Relaxed structures: Co2AuTe4

In Co2AuTe4, one Te atom in 16 was replaced by Se or Br. All runs used one cell of 28 atoms, in which the atoms and the lattice relaxed.

Co2AuTe4 (I41/amd), relaxed in r2SCAN:
{"group": "I4_1/amd", "origin": 2, "cell": {"a": 7.72, "c": 10.907}, "sites": [["Au", "4a", 0, 0.25, 0.875], ["Co", "8d", 0, 0, 0.5], ["Te", "16h", 0, 0.0331, 0.2661]]}

Se substituting for Te in Co2AuTe4 (I41/amd), 1 in 16, relaxed in r2SCAN:
28
Lattice="-5.4224 0 5.4224 -5.4518 -0.0275 -5.4518 -0.0275 -10.8658 -0.0275" pbc="T T T"
Te -4.283 -6.629 -4.283
Co -4.104 -4.089 -4.104
Te -6.993 -9.382 -3.953
Te -3.929 -1.537 -3.929
Au -2.73 -8.135 -2.73
Au -8.127 -2.713 -2.705
Te -9.376 -9.382 -1.57
Te -6.998 -7.001 -1.576
Te -3.918 -3.908 -1.566
Se -1.6 -1.582 -1.6
Co -6.813 -9.54 -1.39
Co -1.385 -4.016 -1.385
Co -4.027 -1.375 -1.375
Te -4.261 -9.693 -1.209
Te -1.204 -6.576 -1.204
Te -6.578 -1.205 -1.156
Au -0.118 -0.124 -0.118
Au -5.459 -5.453 -0.037
Te -6.632 -9.693 1.161
Te -1.193 -4.232 1.163
Te -4.237 -1.198 1.186
Co -4.088 -9.515 1.334
Co -1.371 -6.788 1.334
Co -6.797 -1.375 1.395
Te -3.912 -6.978 1.51
Te -6.988 -3.908 1.505
Co -4.088 -6.788 4.051
Te -4.259 -4.232 4.229

Se substituting for Te in Co2AuTe4 (I41/amd), 1 in 16, relaxed in PBEsol:
28
Lattice="-5.3634 0 5.3634 -5.3931 -0.0271 -5.3931 -0.0271 -10.7458 -0.0271" pbc="T T T"
Te -4.241 -6.551 -4.241
Co -4.058 -4.042 -4.058
Te -6.921 -9.275 -3.907
Te -3.884 -1.521 -3.884
Au -2.699 -8.045 -2.699
Au -8.038 -2.684 -2.674
Te -9.271 -9.275 -1.558
Te -6.928 -6.93 -1.564
Te -3.869 -3.857 -1.552
Se -1.593 -1.574 -1.593
Co -6.74 -9.436 -1.377
Co -1.367 -3.968 -1.367
Co -3.981 -1.356 -1.359
Te -4.22 -9.59 -1.191
Te -1.185 -6.497 -1.185
Te -6.501 -1.187 -1.138
Au -0.124 -0.126 -0.124
Au -5.402 -5.393 -0.038
Te -6.554 -9.59 1.143
Te -1.175 -4.191 1.147
Te -4.195 -1.18 1.168
Co -4.044 -9.41 1.32
Co -1.355 -6.716 1.319
Co -6.723 -1.356 1.382
Te -3.864 -6.905 1.499
Te -6.916 -3.857 1.494
Co -4.045 -6.716 4.008
Te -4.217 -4.191 4.189

Se substituting for Te in Co2AuTe4 (I41/amd), 1 in 16, relaxed in HSE06:
28
Lattice="-5.4112 0 5.4112 -5.4267 -0.025 -5.4267 -0.0248 -10.8696 -0.0248" pbc="T T T"
Te -4.26 -6.621 -4.26
Co -4.082 -4.09 -4.082
Te -6.961 -9.373 -3.932
Te -3.909 -1.546 -3.909
Au -2.717 -8.142 -2.717
Au -8.099 -2.716 -2.688
Te -6.969 -7.009 -1.558
Te -3.903 -3.9 -1.551
Se -1.589 -1.59 -1.589
Te -9.343 -9.373 -1.55
Co -6.787 -9.542 -1.376
Co -1.377 -4.014 -1.377
Co -4.008 -1.375 -1.365
Te -4.244 -9.7 -1.202
Te -1.202 -6.568 -1.202
Te -6.556 -1.201 -1.145
Au -0.113 -0.117 -0.113
Au -5.44 -5.449 -0.029
Te -6.613 -9.7 1.168
Te -1.191 -4.245 1.168
Te -4.222 -1.188 1.189
Co -4.076 -9.517 1.335
Co -1.368 -6.791 1.332
Co -6.776 -1.375 1.403
Te -3.903 -6.988 1.508
Te -6.962 -3.9 1.508
Co -4.079 -6.791 4.043
Te -4.243 -4.245 4.22

Se substituting for Te in Co2AuTe4 (I41/amd), 1 in 16, relaxed in HISS:
28
Lattice="-5.3957 0 5.3957 -5.4086 -0.0227 -5.4086 -0.0225 -10.8451 -0.0225" pbc="T T T"
Te -4.243 -6.606 -4.243
Co -4.067 -4.08 -4.067
Te -6.936 -9.349 -3.919
Te -3.897 -1.543 -3.897
Au -2.707 -8.123 -2.707
Au -8.075 -2.709 -2.679
Se -1.58 -1.584 -1.58
Te -9.315 -9.349 -1.54
Te -6.944 -6.991 -1.548
Te -3.891 -3.89 -1.542
Co -6.764 -9.518 -1.368
Co -1.372 -4.004 -1.372
Co -3.995 -1.371 -1.359
Te -4.227 -9.678 -1.198
Te -1.198 -6.552 -1.198
Te -6.538 -1.196 -1.142
Au -0.109 -0.114 -0.109
Au -5.422 -5.435 -0.026
Te -6.594 -9.678 1.168
Te -1.189 -4.236 1.168
Te -4.207 -1.184 1.188
Co -4.063 -9.495 1.333
Co -1.363 -6.775 1.33
Co -6.755 -1.371 1.401
Te -3.893 -6.972 1.503
Te -6.937 -3.89 1.505
Co -4.066 -6.775 4.033
Te -4.228 -4.236 4.207

Br substituting for Te in Co2AuTe4 (I41/amd), 1 in 16, relaxed in r2SCAN:
28
Lattice="-5.4427 0 5.4427 -5.4823 -0.016 -5.4823 -0.0161 -10.9139 -0.0161" pbc="T T T"
Au -5.36 -10.817 -5.36
Te -4.313 -6.671 -4.313
Co -4.136 -4.142 -4.136
Te -3.932 -1.597 -3.932
Au -2.75 -8.174 -2.75
Au -8.185 -2.724 -2.742
Te -7.033 -7.013 -1.59
Te -3.944 -3.948 -1.584
Br -1.526 -1.527 -1.526
Co -6.849 -9.56 -1.407
Co -1.39 -4.104 -1.39
Co -4.108 -1.386 -1.379
Te -4.298 -9.734 -1.223
Te -1.205 -6.623 -1.205
Te -6.624 -1.203 -1.181
Au -5.485 -5.472 -0.042
Te -6.666 -9.734 1.145
Te -1.2 -4.276 1.166
Te -4.272 -1.205 1.17
Co -4.125 -9.553 1.318
Co -1.386 -6.82 1.347
Co -6.822 -1.386 1.334
Te -1.584 -9.366 1.524
Te -3.938 -7.001 1.505
Te -7.027 -3.948 1.498
Te -3.918 -9.366 3.858
Co -4.096 -6.82 4.057
Te -4.277 -4.276 4.243

Br substituting for Te in Co2AuTe4 (I41/amd), 1 in 16, relaxed in PBEsol:
28
Lattice="-5.3785 0 5.3785 -5.4181 -0.0205 -5.4181 -0.0205 -10.783 -0.0205" pbc="T T T"
Au -5.378 -10.766 -5.378
Te -4.266 -6.586 -4.266
Co -4.086 -4.09 -4.086
Te -3.885 -1.572 -3.885
Au -2.714 -8.073 -2.714
Au -8.083 -2.691 -2.704
Te -6.956 -6.941 -1.577
Te -3.889 -3.889 -1.568
Br -1.526 -1.517 -1.526
Co -6.772 -9.453 -1.393
Co -1.371 -4.043 -1.371
Co -4.052 -1.363 -1.364
Te -4.253 -9.62 -1.205
Te -1.184 -6.536 -1.184
Te -6.537 -1.181 -1.158
Au -5.423 -5.407 -0.045
Te -6.584 -9.62 1.126
Te -1.179 -4.227 1.149
Te -4.225 -1.184 1.154
Co -4.076 -9.438 1.303
Co -1.367 -6.741 1.329
Co -6.742 -1.363 1.327
Te -1.567 -9.257 1.504
Te -3.885 -6.923 1.493
Te -6.946 -3.889 1.489
Te -3.875 -9.257 3.812
Co -4.05 -6.741 4.011
Te -4.23 -4.227 4.2

Br substituting for Te in Co2AuTe4 (I41/amd), 1 in 16, relaxed in HSE06:
28
Lattice="-5.4218 0 5.4218 -5.4754 -0.0076 -5.4754 -0.0077 -10.9055 -0.0077" pbc="T T T"
Au -5.343 -10.803 -5.343
Te -4.303 -6.655 -4.303
Co -4.125 -4.13 -4.125
Te -3.927 -1.593 -3.927
Au -2.746 -8.165 -2.746
Au -8.166 -2.709 -2.745
Te -7.014 -7.008 -1.592
Te -3.936 -3.941 -1.582
Br -1.535 -1.537 -1.535
Co -6.827 -9.55 -1.405
Co -1.385 -4.077 -1.385
Co -4.074 -1.381 -1.377
Te -4.284 -9.722 -1.218
Te -1.207 -6.603 -1.207
Te -6.599 -1.203 -1.178
Au -5.467 -5.471 -0.045
Te -6.64 -9.722 1.138
Te -1.191 -4.281 1.169
Te -4.252 -1.197 1.169
Co -4.104 -9.542 1.317
Co -1.378 -6.814 1.34
Co -6.798 -1.381 1.348
Te -1.571 -9.35 1.526
Te -3.926 -6.997 1.496
Te -7.004 -3.941 1.485
Te -3.896 -9.35 3.851
Co -4.082 -6.814 4.043
Te -4.252 -4.281 4.231

Br substituting for Te in Co2AuTe4 (I41/amd), 1 in 16, relaxed in HISS:
28
Lattice="-5.406 0 5.406 -5.458 -0.0062 -5.458 -0.0063 -10.8771 -0.0063" pbc="T T T"
Au -5.325 -10.774 -5.325
Te -4.286 -6.638 -4.286
Co -4.11 -4.116 -4.11
Te -3.915 -1.586 -3.915
Au -2.738 -8.147 -2.738
Au -8.144 -2.704 -2.738
Te -6.99 -6.989 -1.584
Te -3.924 -3.928 -1.573
Br -1.525 -1.528 -1.525
Co -6.805 -9.525 -1.399
Co -1.379 -4.066 -1.379
Co -4.06 -1.376 -1.371
Te -4.269 -9.696 -1.214
Te -1.206 -6.588 -1.206
Te -6.583 -1.202 -1.177
Au -5.45 -5.455 -0.044
Te -6.62 -9.696 1.137
Te -1.187 -4.269 1.169
Te -4.237 -1.193 1.169
Co -4.091 -9.517 1.315
Co -1.374 -6.797 1.335
Co -6.777 -1.376 1.346
Te -1.563 -9.326 1.52
Te -3.916 -6.978 1.491
Te -6.979 -3.928 1.482
Te -3.886 -9.326 3.843
Co -4.071 -6.797 4.032
Te -4.237 -4.269 4.219
